Relaxed structures: Ti2SiGe

Biaxial strain was applied to Ti2SiGe in the (100) plane. Positive strain is tensile. Indices refer to the conventional cell of the ordered crystal (C2/m). The atoms and the rest of the lattice relaxed, so that the only stress is the imposed one.

Ti2SiGe (C2/m), relaxed in r2SCAN (VASP):
{"group": "C2/m", "cell": {"a": 8.431, "b": 3.649, "c": 8.921, "beta": 117.04}, "sites": [["Ge", "4i", 0.249, 0.5, 0.8659], ["Si", "4i", 0.2472, 0, 0.607], ["Ti", "2b", 0, 0.5, 0], ["Ti", "2d", 0, 0.5, 0.5], ["Ti", "4i", 0.0017, 0, 0.2547]]}

Ti2SiGe (C2/m), relaxed in PBEsol (VASP):
{"group": "C2/m", "cell": {"a": 8.358, "b": 3.62, "c": 8.786, "beta": 116.19}, "sites": [["Ge", "4i", 0.2482, 0.5, 0.8661], ["Si", "4i", 0.2471, 0, 0.611], ["Ti", "2b", 0, 0.5, 0], ["Ti", "2d", 0, 0.5, 0.5], ["Ti", "4i", 0.0027, 0, 0.2548]]}

Ti2SiGe (C2/m), -1% biaxial strain in the (100) plane, relaxed in r2SCAN (VASP):
{"group": "C2/m", "cell": {"a": 8.503, "b": 3.612, "c": 8.829, "beta": 116.85}, "sites": [["Ge", "4i", 0.2489, 0.5, 0.8659], ["Si", "4i", 0.2476, 0, 0.6088], ["Ti", "2b", 0, 0.5, 0], ["Ti", "2d", 0, 0.5, 0.5], ["Ti", "4i", 0.0019, 0, 0.2543]]}

Ti2SiGe (C2/m), -1% biaxial strain in the (100) plane, relaxed in PBEsol (VASP):
{"group": "C2/m", "cell": {"a": 8.429, "b": 3.584, "c": 8.696, "beta": 115.99}, "sites": [["Ge", "4i", 0.2482, 0.5, 0.8661], ["Si", "4i", 0.2474, 0, 0.6118], ["Ti", "2b", 0, 0.5, 0], ["Ti", "2d", 0, 0.5, 0.5], ["Ti", "4i", 0.0028, 0, 0.2544]]}

Ti2SiGe (C2/m), -0.5% biaxial strain in the (100) plane, relaxed in r2SCAN (VASP):
{"group": "C2/m", "cell": {"a": 8.469, "b": 3.63, "c": 8.874, "beta": 116.95}, "sites": [["Ge", "4i", 0.249, 0.5, 0.8659], ["Si", "4i", 0.2474, 0, 0.608], ["Ti", "2b", 0, 0.5, 0], ["Ti", "2d", 0, 0.5, 0.5], ["Ti", "4i", 0.0018, 0, 0.2545]]}

Ti2SiGe (C2/m), -0.5% biaxial strain in the (100) plane, relaxed in PBEsol (VASP):
{"group": "C2/m", "cell": {"a": 8.394, "b": 3.602, "c": 8.74, "beta": 116.09}, "sites": [["Ge", "4i", 0.2482, 0.5, 0.8661], ["Si", "4i", 0.2473, 0, 0.6114], ["Ti", "2b", 0, 0.5, 0], ["Ti", "2d", 0, 0.5, 0.5], ["Ti", "4i", 0.0028, 0, 0.2546]]}

Ti2SiGe (C2/m), +0.5% biaxial strain in the (100) plane, relaxed in r2SCAN (VASP):
{"group": "C2/m", "cell": {"a": 8.398, "b": 3.667, "c": 8.963, "beta": 117.15}, "sites": [["Ge", "4i", 0.2491, 0.5, 0.8659], ["Si", "4i", 0.247, 0, 0.6061], ["Ti", "2b", 0, 0.5, 0], ["Ti", "2d", 0, 0.5, 0.5], ["Ti", "4i", 0.0016, 0, 0.2549]]}

Ti2SiGe (C2/m), +0.5% biaxial strain in the (100) plane, relaxed in PBEsol (VASP):
{"group": "C2/m", "cell": {"a": 8.322, "b": 3.639, "c": 8.827, "beta": 116.29}, "sites": [["Ge", "4i", 0.2482, 0.5, 0.8661], ["Si", "4i", 0.247, 0, 0.6105], ["Ti", "2b", 0, 0.5, 0], ["Ti", "2d", 0, 0.5, 0.5], ["Ti", "4i", 0.0027, 0, 0.255]]}

Ti2SiGe (C2/m), +1% biaxial strain in the (100) plane, relaxed in r2SCAN (VASP):
{"group": "C2/m", "cell": {"a": 8.362, "b": 3.685, "c": 9.007, "beta": 117.27}, "sites": [["Ge", "4i", 0.2492, 0.5, 0.8658], ["Si", "4i", 0.2468, 0, 0.6051], ["Ti", "2b", 0, 0.5, 0], ["Ti", "2d", 0, 0.5, 0.5], ["Ti", "4i", 0.0014, 0, 0.2551]]}

Ti2SiGe (C2/m), +1% biaxial strain in the (100) plane, relaxed in PBEsol (VASP):
{"group": "C2/m", "cell": {"a": 8.286, "b": 3.657, "c": 8.871, "beta": 116.39}, "sites": [["Ge", "4i", 0.2482, 0.5, 0.8661], ["Si", "4i", 0.2468, 0, 0.6099], ["Ti", "2b", 0, 0.5, 0], ["Ti", "2d", 0, 0.5, 0.5], ["Ti", "4i", 0.0027, 0, 0.2553]]}

Ti2SiGe (C2/m), +1% biaxial strain in the (100) plane, other dimensions held, relaxed in r2SCAN (VASP):
{"group": "C2/m", "cell": {"a": 8.45, "b": 3.685, "c": 9.008, "beta": 117.29}, "sites": [["Ge", "4i", 0.2492, 0.5, 0.866], ["Si", "4i", 0.247, 0, 0.6055], ["Ti", "2b", 0, 0.5, 0], ["Ti", "2d", 0, 0.5, 0.5], ["Ti", "4i", 0.0014, 0, 0.2549]]}

Ti2SiGe (C2/m), +1% biaxial strain in the (100) plane, other dimensions held, relaxed in PBEsol (VASP):
{"group": "C2/m", "cell": {"a": 8.377, "b": 3.657, "c": 8.871, "beta": 116.45}, "sites": [["Ge", "4i", 0.2483, 0.5, 0.8661], ["Si", "4i", 0.247, 0, 0.6101], ["Ti", "2b", 0, 0.5, 0], ["Ti", "2d", 0, 0.5, 0.5], ["Ti", "4i", 0.0026, 0, 0.2551]]}
